Relaxed structures: InAl2PAs2

In InAl2PAs2, every P atom was replaced by N or Sb. Each began in the structure of InAl2PAs2, and the atoms and the lattice relaxed within its symmetry.

InAl2PAs2 (Immm), relaxed in PBEsol (our DFT code):
{"group": "Immm", "cell": {"a": 3.667, "b": 5.29, "c": 11.62}, "sites": [["Al", "4j", 0, 0.5, 0.3476], ["As", "4i", 0, 0, 0.3153], ["In", "2d", 0, 0.5, 0], ["P", "2a", 0, 0, 0]]}

InAl2PAs2 (Immm), relaxed in HISS+SOC (our DFT code):
{"group": "Immm", "cell": {"a": 3.687, "b": 5.279, "c": 11.485}, "sites": [["Al", "4j", 0, 0.5, 0.3457], ["As", "4i", 0, 0, 0.317], ["In", "2d", 0, 0.5, 0], ["P", "2a", 0, 0, 0]]}

InAl2PAs2 (Immm), relaxed in LDA (CP2K):
{"group": "Immm", "cell": {"a": 3.653, "b": 5.258, "c": 11.539}, "sites": [["Al", "4j", 0, 0.5, 0.347], ["As", "4i", 0, 0, 0.3152], ["In", "2d", 0, 0.5, 0], ["P", "2a", 0, 0, 0]]}

InAl2NAs2 (Immm), relaxed in r2SCAN (our DFT code) (doubtful: it relaxed to a cell whose proportions differ from the given one's by over 8%):
{"group": "Immm", "cell": {"a": 3.229, "b": 5.134, "c": 11.558}, "sites": [["Al", "4j", 0, 0.5, 0.3799], ["As", "4i", 0, 0, 0.3138], ["In", "2d", 0, 0.5, 0], ["N", "2a", 0, 0, 0]]}

InAl2NAs2 (Immm), relaxed in HSE06 (our DFT code):
{"group": "Immm", "cell": {"a": 3.107, "b": 5.06, "c": 12.063}, "sites": [["Al", "4j", 0, 0.5, 0.3841], ["As", "4i", 0, 0, 0.3129], ["In", "2d", 0, 0.5, 0], ["N", "2a", 0, 0, 0]]}

InAl2NAs2 (Immm), relaxed in LDA (CP2K):
{"group": "Immm", "cell": {"a": 3.007, "b": 5.074, "c": 12.158}, "sites": [["Al", "4j", 0, 0.5, 0.3852], ["As", "4i", 0, 0, 0.3094], ["In", "2d", 0, 0.5, 0], ["N", "2a", 0, 0, 0]]}

InAl2SbAs2 (Immm), unstable to distortion according to a learned potential, relaxed in r2SCAN (our DFT code):
{"group": "Immm", "cell": {"a": 3.824, "b": 5.651, "c": 12.148}, "sites": [["Al", "4j", 0, 0.5, 0.3137], ["As", "4i", 0, 0, 0.3221], ["In", "2d", 0, 0.5, 0], ["Sb", "2a", 0, 0, 0]]}

InAl2SbAs2 (Immm), unstable to distortion according to a learned potential, relaxed in HISS+SOC (our DFT code):
{"group": "Immm", "cell": {"a": 3.794, "b": 5.613, "c": 12.098}, "sites": [["Al", "4j", 0, 0.5, 0.3119], ["As", "4i", 0, 0, 0.323], ["In", "2d", 0, 0.5, 0], ["Sb", "2a", 0, 0, 0]]}

InAl2SbAs2 (Immm), unstable to distortion according to a learned potential, relaxed in HSE06 (our DFT code):
{"group": "Immm", "cell": {"a": 3.805, "b": 5.645, "c": 12.119}, "sites": [["Al", "4j", 0, 0.5, 0.3133], ["As", "4i", 0, 0, 0.3229], ["In", "2d", 0, 0.5, 0], ["Sb", "2a", 0, 0, 0]]}

InAl2SbAs2 (Immm), unstable to distortion according to a learned potential, relaxed in LDA (CP2K):
{"group": "Immm", "cell": {"a": 3.798, "b": 5.583, "c": 11.949}, "sites": [["Al", "4j", 0, 0.5, 0.3165], ["As", "4i", 0, 0, 0.3222], ["In", "2d", 0, 0.5, 0], ["Sb", "2a", 0, 0, 0]]}
